Relaxed structures: SnHfGe2

Films of SnHfGe2 with (11-20) faces were cut to different thicknesses. Each has the bulk's composition, and bare surfaces. Indices refer to the conventional cell of the ordered crystal (R3m). On the cubic axes of the simpler crystal in which Hf and Sn aren't told apart, (11-20) is of the type {110}. The in-plane lattice was held at the bulk's, and all atoms relaxed.

The (11-20) surface of SnHfGe2 (R3m), 6.5 Å film, relaxed in PBE (doubtful: the cells may differ in a second way, such as a distortion that only some of them made, so their differences needn't come from the stated change):
12
Lattice="7.64 0.0001 0 -2.4714 7.1088 0 0 0 17.3453" pbc="T T F"
Ge 4.911 1.467 6.326
Sn 5.831 3.968 7.146
Ge 1.09 1.12 7.231
Hf 0.884 6.622 7.235
Sn 6.191 0.494 8.673
Hf 3.446 2.229 8.673
Ge 0.733 3.323 8.673
Ge 2.796 4.924 8.673
Ge 1.09 1.12 10.114
Hf 0.884 6.622 10.11
Sn 5.831 3.968 10.199
Ge 4.911 1.467 11.019

The (11-20) surface of SnHfGe2 (R3m), 8.7 Å film, relaxed in PBE (doubtful: the cells may differ in a second way, such as a distortion that only some of them made, so their differences needn't come from the stated change):
16
Lattice="7.64 0.0001 0 -2.4714 7.1088 0 0 0 19.5179" pbc="T T F"
Sn 4.028 4.456 7.064
Ge 1.619 6.056 7.475
Ge 1.936 1.241 7.771
Hf 4.611 1.609 7.879
Ge -0.435 2.483 8.301
Sn -1.15 5.583 8.411
Hf 1.757 3.875 9.237
Ge 3.253 6.688 9.449
Ge 4.489 3.133 10.069
Hf 2.993 0.32 10.281
Sn 0.086 2.029 11.107
Ge -1.671 6.037 11.217
Hf 3.375 5.163 11.639
Ge 0.7 4.795 11.747
Ge 2.854 2.502 12.042
Sn 5.264 0.902 12.454
